Relaxed structures: ZnInAlO4

One point defect at a time was put into ZnInAlO4: Zn vacancy; Al vacancy; In-on-Al antisite. The perfect cell has 49 atoms. Its lattice was held, and the atoms relaxed.

A neutral Zn vacancy in ZnInAlO4 (R3m), 49-atom cell, spin-polarized, relaxed in PBE:
{"group": "R3", "cell": {"a": 8.711, "c": 25.922}, "sites": [["Al", "3a", 0, 0, 0.7872], ["Al", "9b", 0.0488, 0.2378, 0.4534], ["Al", "9b", 0.142, 0.7133, 0.7872], ["In", "3a", 0, 0, 0.0041], ["In", "9b", 0.0484, 0.2383, 0.6714], ["In", "9b", 0.1451, 0.7144, 0.0034], ["O", "3a", 0, 0, 0.1223], ["O", "3a", 0, 0, 0.2981], ["O", "3a", 0, 0, 0.7143], ["O", "3a", 0, 0, 0.8612], ["O", "9b", 0.0457, 0.2367, 0.9617], ["O", "9b", 0.0457, 0.2369, 0.787], ["O", "9b", 0.0486, 0.2372, 0.5275], ["O", "9b", 0.0492, 0.2419, 0.381], ["O", "9b", 0.1281, 0.7185, 0.8587], ["O", "9b", 0.1423, 0.7121, 0.7144], ["O", "9b", 0.1435, 0.7135, 0.2953], ["O", "9b", 0.1461, 0.7156, 0.12], ["Zn", "9b", 0.0482, 0.2412, 0.8852], ["Zn", "9b", 0.1428, 0.7181, 0.2188]]}

A neutral Al vacancy in ZnInAlO4 (R3m), 49-atom cell, spin-polarized, relaxed in PBE:
{"group": "R3", "cell": {"a": 8.711, "c": 25.922}, "sites": [["Al", "9b", 0.0425, 0.2323, 0.3107], ["Al", "9b", 0.1428, 0.7057, 0.6436], ["In", "3a", 0, 0, 0.8568], ["In", "9b", 0.0475, 0.2361, 0.5287], ["In", "9b", 0.1433, 0.7155, 0.8614], ["O", "3a", 0, 0, 0.1527], ["O", "3a", 0, 0, 0.5668], ["O", "3a", 0, 0, 0.7315], ["O", "3a", 0, 0, 0.9781], ["O", "9b", 0.046, 0.233, 0.3851], ["O", "9b", 0.0466, 0.2428, 0.8172], ["O", "9b", 0.0477, 0.2384, 0.2377], ["O", "9b", 0.0501, 0.4425, 0.3149], ["O", "9b", 0.1393, 0.7146, 0.1518], ["O", "9b", 0.1398, 0.7068, 0.7184], ["O", "9b", 0.1416, 0.7094, 0.9775], ["O", "9b", 0.1438, 0.7115, 0.5702], ["Zn", "3a", 0, 0, 0.0763], ["Zn", "9b", 0.0492, 0.241, 0.7376], ["Zn", "9b", 0.1422, 0.7129, 0.0765]]}

A neutral In-on-Al antisite in ZnInAlO4 (R3m), 49-atom cell, relaxed in PBE:
{"group": "R3", "cell": {"a": 8.711, "c": 25.922}, "sites": [["Al", "9b", 0.0411, 0.2318, 0.3108], ["Al", "9b", 0.1442, 0.709, 0.6439], ["In", "3a", 0, 0, 0.6457], ["In", "3a", 0, 0, 0.8606], ["In", "9b", 0.0485, 0.2411, 0.5268], ["In", "9b", 0.1429, 0.7133, 0.8618], ["O", "3a", 0, 0, 0.1523], ["O", "3a", 0, 0, 0.5657], ["O", "3a", 0, 0, 0.7265], ["O", "3a", 0, 0, 0.9771], ["O", "9b", 0.0467, 0.2358, 0.3846], ["O", "9b", 0.0474, 0.2374, 0.2375], ["O", "9b", 0.0495, 0.2401, 0.8189], ["O", "9b", 0.0545, 0.2667, 0.6448], ["O", "9b", 0.1406, 0.71, 0.9773], ["O", "9b", 0.1409, 0.7092, 0.7177], ["O", "9b", 0.1416, 0.7147, 0.152], ["O", "9b", 0.1417, 0.7117, 0.5705], ["Zn", "3a", 0, 0, 0.0762], ["Zn", "9b", 0.0511, 0.2477, 0.7427], ["Zn", "9b", 0.1426, 0.713, 0.0759]]}
